Crystal record: HfNiGe (P21/m)

HfNiGe was modelled from HfNiGe (Pnma) by relaxing it anew from a structure of space group P21/m.

The geometry is from r2SCAN (VASP, 500 eV cutoff) under symmetry constraints. Values from the machine-learned potential PET-OMat-S follow a separate relaxation.

Computing times, on virtual CPUs of a shared Intel Xeon server
Method | k-points | One run
r2SCAN (VASP) | 5×9×3 | not given
r2SCAN (GPAW) | 5×9×3 | 11 min on 8 CPUs
PET-OMat-S | n/a | under 1 s on 1 CPU
One run is the wall time to compute the 18-atom cell from scratch, at fixed geometry with those k-points, plus any analysis of its bands, orbitals and charges, which differs between methods.

The properties listed below are for a state with no moment on Ni. The density of states is a broadened average over interpolated bands, and can be 20% or more from the value at the Fermi level itself. A review of the runs doubts the density of states, as the average over energy may be far from the value at the Fermi level itself, and can even change the other way.

data_HfNiGe
_symmetry_space_group_name_H-M 'P21/m'
_symmetry_Int_Tables_number 11
_cell_length_a 6.401
_cell_length_b 3.865
_cell_length_c 10.948
_cell_angle_alpha 90
_cell_angle_beta 90.07
_cell_angle_gamma 90
loop_
_atom_site_label
_atom_site_fract_x
_atom_site_fract_y
_atom_site_fract_z
Ni1 0.9958 0.25 0.09
Ni2 0.1435 0.75 0.5422
Ni3 0.3536 0.25 0.2072
Ge1 0.2355 0.75 0.0914
Ge2 0.727 0.25 0.2476
Ge3 0.2342 0.25 0.4243
Hf1 0.0147 0.75 0.2991
Hf2 0.4838 0.25 0.6267
Hf3 0.6647 0.75 0.0744

Method | Formation energy (eV/atom) | Volume per atom (Å³) | Bulk modulus (GPa) | Density of states within 0.4 eV of E_F (states/eV per atom)
r2SCAN | −0.776 | 15.05 | n/a | 0.33
PET-OMat-S | −0.718 | 15.38 | 156 | n/a

It has no band gap in r2SCAN, and the states at the Fermi level are mainly Ni d and Hf d.

At 0 K, PET-OMat-S finds no imaginary vibration in a supercell of 72 atoms. In r2SCAN another structure, of space group Pnma, lies 5 meV/atom lower.